Crystal record: Mg4PtCuGe2 (P-6m2)

Mg4PtCuGe2 was built from Mg4PtPdGe2 (P-6m2) by replacing Pd by Cu.

Method
The geometry is from r2SCAN (our DFT code, 500 eV cutoff) under symmetry constraints. Values from the hybrid HSE06 (our DFT code), PBEsol (our DFT code) and the machine-learned potential PET-OMat-S follow a separate relaxation.

Computing times, on virtual CPUs of a shared Intel Xeon server
Method | k-points | One run
r2SCAN (our DFT code) | 9×9×4 | 82 s on 1 CPU
r2SCAN (VASP) | 9×9×4 | not given
PBEsol (our DFT code) | 9×9×4 | 36 s on 1 CPU
r2SCAN+SOC (our DFT code) | 9×9×4 | 1.9 min on 2 CPUs
HSE06 (our DFT code) | 7×7×3 | 70 s on 4 CPUs
PET-OMat-S | n/a | under 1 s on 1 CPU
One run is the wall time to compute the 8-atom cell from scratch, at fixed geometry with those k-points, plus any analysis of its bands, orbitals and charges, which differs between methods.

HSE06 tends to make a metal's bands too wide and its moments too large, so a GGA is often nearer to measurement. The density of states is a broadened average over interpolated bands, and can be 20% or more from the value at the Fermi level itself.

Structure
The crystal is hexagonal (P-6m2). Its primitive cell in fractional coordinates:
a, b, c = 4.346, 4.346, 8.586 Å; α, β, γ = 90°, 90°, 120°
Mg 0 0 0.3352
Mg 0 0 0.6648
Mg 0.3333 0.6667 0.168
Mg 0.3333 0.6667 0.832
Ge 0.6667 0.3333 0
Ge 0.6667 0.3333 0.5
Cu 0 0 0
Pt 0.3333 0.6667 0.5

Stability
At 0 K, PBEsol finds an imaginary vibration in a supercell of 256 atoms, which may only come from too few k-points, though HSE06 finds no imaginary vibration at the zone centre.

Properties
Property | Method and value
Formation energy (eV/atom) | r2SCAN gives −0.307, HSE06 gives −0.333, PBEsol gives −0.313, PET-OMat-S gives −0.295
Volume per atom (Å³) | r2SCAN gives 17.55, HSE06 gives 17.65, PBEsol gives 17.45, PET-OMat-S gives 17.94
Bulk modulus (GPa) | PBEsol gives 78, PET-OMat-S gives 72
Density of states at E_F (states/eV per atom) | r2SCAN gives 0.31, HSE06 gives 0.26, PBEsol gives 0.35
Shear modulus (GPa) | PBEsol gives 34, PET-OMat-S gives 34
Debye temperature from elasticity (K) | PBEsol gives 306, PET-OMat-S gives 306
Highest phonon at Γ (cm⁻¹) | HSE06 gives 313, PBEsol gives 317, PET-OMat-S gives 308

It has no band gap in r2SCAN. It has none in HSE06 either.